Relaxed structures: Pt4Sn

One point defect at a time was put into Pt4Sn: Sn vacancy; Pt-on-Sn antisite; Pt vacancy (11-fold site). The perfect cell has 30 atoms. Its lattice was held, and the atoms relaxed.

Pt4Sn (C2/c), relaxed in r2SCAN:
{"group": "C2/c", "cell": {"a": 6.825, "b": 15.102, "c": 3.92, "beta": 125.06}, "sites": [["Pt", "4d", 0.25, 0.25, 0.5], ["Pt", "4e", 0, 0.1533, 0.75], ["Pt", "8f", 0.2433, 0.0605, 0.4928], ["Sn", "4e", 0, 0.3541, 0.75]]}

Pt4Sn (C2/c), relaxed in PBEsol:
{"group": "C2/c", "cell": {"a": 6.841, "b": 14.667, "c": 3.977, "beta": 125.54}, "sites": [["Pt", "4d", 0.25, 0.25, 0.5], ["Pt", "4e", 0, 0.3458, 0.75], ["Pt", "8f", 0.2418, 0.4397, 0.4915], ["Sn", "4e", 0, 0.1433, 0.75]]}

A neutral Sn vacancy in Pt4Sn (C2/c), 30-atom cell, relaxed in r2SCAN:
{"group": "C2", "cell": {"a": 6.825, "b": 15.102, "c": 9.627, "beta": 90.41}, "sites": [["Pt", "2a", 0, 0.2374, 0], ["Pt", "2b", 0, 0.4295, 0.5], ["Pt", "4c", 0.0011, 0.3356, 0.7566], ["Pt", "4c", 0.0017, 0.5192, 0.756], ["Pt", "4c", 0.0024, 0.1434, 0.2466], ["Pt", "4c", 0.1599, 0.6428, 0.4162], ["Pt", "4c", 0.1672, 0.8329, 0.4152], ["Pt", "4c", 0.1685, 0.7373, 0.6673], ["Pt", "4c", 0.1697, 0.0206, 0.9207], ["Pt", "4c", 0.1699, 0.6415, 0.9139], ["Pt", "4c", 0.1719, 0.931, 0.1627], ["Pt", "4c", 0.1729, 0.0228, 0.4134], ["Pt", "4c", 0.1735, 0.8356, 0.9196], ["Sn", "2b", 0, 0.2298, 0.5], ["Sn", "4c", 0.1641, 0.7322, 0.1636], ["Sn", "4c", 0.1645, 0.9369, 0.6693]]}

A neutral Sn vacancy in Pt4Sn (C2/c), 30-atom cell, relaxed in PBEsol:
{"group": "C2", "cell": {"a": 6.841, "b": 14.667, "c": 9.708, "beta": 90.56}, "sites": [["Pt", "2a", 0, 0.2379, 0], ["Pt", "2b", 0, 0.4306, 0.5], ["Pt", "4c", 0.0007, 0.147, 0.7448], ["Pt", "4c", 0.0019, 0.3316, 0.7425], ["Pt", "4c", 0.0027, 0.5235, 0.2533], ["Pt", "4c", 0.1591, 0.0239, 0.0836], ["Pt", "4c", 0.1669, 0.8336, 0.0851], ["Pt", "4c", 0.1685, 0.6453, 0.5793], ["Pt", "4c", 0.1689, 0.929, 0.8329], ["Pt", "4c", 0.1703, 0.026, 0.5868], ["Pt", "4c", 0.1731, 0.735, 0.338], ["Pt", "4c", 0.1746, 0.8315, 0.5802], ["Pt", "4c", 0.1751, 0.6431, 0.0871], ["Sn", "2a", 0, 0.4381, 0], ["Sn", "4c", 0.1629, 0.728, 0.8312], ["Sn", "4c", 0.1636, 0.9359, 0.3367]]}

A neutral Pt-on-Sn antisite in Pt4Sn (C2/c), 30-atom cell, relaxed in r2SCAN:
30
Lattice="-3.9203 -5.5868 0 1.9602 2.7934 7.5511 -7.8406 5.5868 0" pbc="T T T"
Pt -3.913 -2.778 0
Pt -7.848 -0.015 0
Pt -3.922 -0.002 0.008
Pt -7.848 2.795 0.009
Pt -3.918 2.795 0.008
Pt -7.833 5.586 0.009
Pt -5.88 -1.397 1.479
Pt -1.958 -1.399 1.474
Pt -9.801 1.397 1.475
Pt -5.883 4.192 1.474
Sn -5.88 1.411 1.582
Sn -1.96 1.383 1.582
Pt -3.889 -2.801 2.836
Pt -7.872 0.008 2.836
Pt -3.929 -0.051 2.881
Pt -7.878 2.807 2.859
Pt -3.911 2.845 2.881
Pt -7.803 5.573 2.859
Pt -1.971 -2.749 4.687
Pt -5.913 -0.054 4.688
Pt -1.939 -0.05 4.677
Pt -5.902 2.844 4.677
Pt -1.928 2.847 4.688
Pt -5.869 5.542 4.687
Sn -3.92 1.397 5.938
Sn -7.853 1.395 5.981
Sn 0.013 1.398 5.981
Pt -3.919 -1.381 6.123
Pt -7.841 4.19 6.112
Pt -3.921 4.175 6.123

A neutral Pt-on-Sn antisite in Pt4Sn (C2/c), 30-atom cell, relaxed in PBEsol:
30
Lattice="-3.9768 -5.5665 0 1.9884 2.7832 7.3337 -7.9536 5.5665 0" pbc="T T T"
Pt -11.913 0.001 0.01
Pt -3.969 -0.003 0.011
Pt -7.971 2.782 0.01
Pt -3.984 2.786 0.011
Pt -5.965 -1.392 1.399
Pt -1.983 -1.389 1.44
Pt -9.942 1.392 1.445
Pt -5.971 4.173 1.44
Sn -5.957 1.41 1.57
Sn -1.996 1.373 1.57
Pt -3.957 -2.791 2.75
Pt -7.973 0.008 2.75
Pt -4 -0.065 2.804
Pt -7.995 2.802 2.785
Pt -3.953 2.849 2.804
Pt -7.912 5.547 2.785
Pt -2.014 -2.738 4.54
Pt -1.977 -0.055 4.533
Pt -5.977 2.838 4.533
Pt -5.94 5.521 4.54
Pt -6.003 -0.059 4.559
Pt -1.951 2.842 4.559
Sn -3.977 1.392 5.739
Sn -7.969 1.392 5.788
Sn 0.015 1.391 5.788
Pt -7.954 4.175 5.911
Pt -3.973 -1.369 5.966
Pt -3.981 4.152 5.966
Pt -1.961 0.011 7.332
Pt -5.992 2.772 7.332

A neutral Pt vacancy (11-fold site) in Pt4Sn (C2/c), 30-atom cell, relaxed in r2SCAN:
{"group": "C2", "cell": {"a": 6.825, "b": 15.102, "c": 9.627, "beta": 90.41}, "sites": [["Pt", "2a", 0, 0.0926, 0], ["Pt", "4c", 0.0004, 0.1863, 0.247], ["Pt", "4c", 0.0035, 0.9971, 0.2576], ["Pt", "4c", 0.0117, 0.8106, 0.7496], ["Pt", "4c", 0.1604, 0.3126, 0.9157], ["Pt", "4c", 0.1635, 0.3131, 0.408], ["Pt", "4c", 0.1654, 0.6928, 0.4214], ["Pt", "4c", 0.1654, 0.5998, 0.6661], ["Pt", "4c", 0.1663, 0.4995, 0.9132], ["Pt", "4c", 0.1664, 0.4066, 0.1678], ["Pt", "4c", 0.1681, 0.4989, 0.4199], ["Pt", "4c", 0.1774, 0.6891, 0.918], ["Sn", "2a", 0, 0.8967, 0], ["Sn", "2b", 0, 0.0982, 0.5], ["Sn", "4c", 0.1635, 0.6042, 0.1677], ["Sn", "4c", 0.1879, 0.3935, 0.6563]]}

A neutral Pt vacancy (11-fold site) in Pt4Sn (C2/c), 30-atom cell, relaxed in PBEsol:
{"group": "C2", "cell": {"a": 6.841, "b": 14.667, "c": 9.708, "beta": 90.56}, "sites": [["Pt", "2b", 0, 0.9096, 0.5], ["Pt", "4c", 0.0008, 0.8138, 0.2541], ["Pt", "4c", 0.0035, 0.0034, 0.2427], ["Pt", "4c", 0.0131, 0.1914, 0.7517], ["Pt", "4c", 0.1588, 0.687, 0.585], ["Pt", "4c", 0.1625, 0.6875, 0.0925], ["Pt", "4c", 0.1652, 0.4998, 0.5869], ["Pt", "4c", 0.1657, 0.3071, 0.0775], ["Pt", "4c", 0.1657, 0.3995, 0.8332], ["Pt", "4c", 0.1669, 0.5, 0.0813], ["Pt", "4c", 0.1673, 0.5929, 0.3322], ["Pt", "4c", 0.1799, 0.3103, 0.5812], ["Sn", "2a", 0, 0.9011, 0], ["Sn", "2b", 0, 0.1071, 0.5], ["Sn", "4c", 0.1632, 0.3931, 0.3322], ["Sn", "4c", 0.1895, 0.6076, 0.8447]]}
